Relaxed structures: NbRu3O8

A uniaxial stress strained NbRu3O8 along [100]. Positive strain is tensile. Indices refer to the conventional cell of the ordered crystal (Cmmm). On the tetragonal axes of the simpler crystal in which Nb and Ru aren't told apart, [100] is of the type <110>. The atoms and the rest of the lattice relaxed, so that the only stress is the imposed one.

NbRu3O8 (Cmmm), -1.5% uniaxial strain along [100], relaxed in PBE (Quantum ESPRESSO):
{"group": "Cmmm", "cell": {"a": 6.582, "b": 6.731, "c": 5.932}, "sites": [["Nb", "2a", 0, 0, 0], ["O", "4g", 0.1893, 0.5, 0], ["O", "4h", 0.2124, 0.5, 0.5], ["O", "8n", 0, 0.2035, 0.2445], ["Ru", "2d", 0, 0, 0.5], ["Ru", "4l", 0, 0.5, 0.2653]]}

NbRu3O8 (Cmmm), -3% uniaxial strain along [100], relaxed in PBE (Quantum ESPRESSO):
{"group": "Cmmm", "cell": {"a": 6.482, "b": 6.682, "c": 6.048}, "sites": [["Nb", "2a", 0, 0, 0], ["O", "4g", 0.1887, 0.5, 0], ["O", "4h", 0.2068, 0.5, 0.5], ["O", "8n", 0, 0.202, 0.2442], ["Ru", "2d", 0, 0, 0.5], ["Ru", "4l", 0, 0.5, 0.2611]]}

NbRu3O8 (Cmmm), -4.5% uniaxial strain along [100], relaxed in PBE (Quantum ESPRESSO):
{"group": "Cmmm", "cell": {"a": 6.382, "b": 6.647, "c": 6.139}, "sites": [["Nb", "2a", 0, 0, 0], ["O", "4g", 0.1882, 0.5, 0], ["O", "4h", 0.202, 0.5, 0.5], ["O", "8n", 0, 0.2008, 0.2441], ["Ru", "2d", 0, 0, 0.5], ["Ru", "4l", 0, 0.5, 0.2586]]}

NbRu3O8 (Cmmm), -4.5% uniaxial strain along [100], other dimensions held, relaxed in PBE (Quantum ESPRESSO):
{"group": "Cmmm", "cell": {"a": 6.382, "b": 6.783, "c": 5.811}, "sites": [["Nb", "2a", 0, 0, 0], ["O", "4g", 0.1891, 0.5, 0], ["O", "4h", 0.2128, 0.5, 0.5], ["O", "8n", 0, 0.2055, 0.2452], ["Ru", "2d", 0, 0, 0.5], ["Ru", "4l", 0, 0.5, 0.2664]]}
